Relaxed structures: TiSi4C5

In TiSi4C5, every Ti atom was replaced by Ge or Ta. Each began in the structure of TiSi4C5, and the atoms and the lattice relaxed within its symmetry.

GeSi4C5 (R3m), relaxed in LDA (VASP):
{"group": "R3m", "cell": {"a": 3.097, "c": 37.94}, "sites": [["C", "3a", 0, 0, 0.2007], ["C", "3a", 0, 0, 0.3982], ["C", "3a", 0, 0, 0.6], ["C", "3a", 0, 0, 0.8019], ["C", "3a", 0, 0, 0.9992], ["Ge", "3a", 0, 0, 0.4502], ["Si", "3a", 0, 0, 0.0488], ["Si", "3a", 0, 0, 0.2503], ["Si", "3a", 0, 0, 0.6495], ["Si", "3a", 0, 0, 0.8511]]}

TaSi4C5 (R3m), relaxed in LDA (VASP):
{"group": "R3m", "cell": {"a": 3.113, "c": 39.1}, "sites": [["C", "3a", 0, 0, 0.0027], ["C", "3a", 0, 0, 0.194], ["C", "3a", 0, 0, 0.3998], ["C", "3a", 0, 0, 0.6057], ["C", "3a", 0, 0, 0.7971], ["Si", "3a", 0, 0, 0.1458], ["Si", "3a", 0, 0, 0.3513], ["Si", "3a", 0, 0, 0.7485], ["Si", "3a", 0, 0, 0.954], ["Ta", "3a", 0, 0, 0.5511]]}
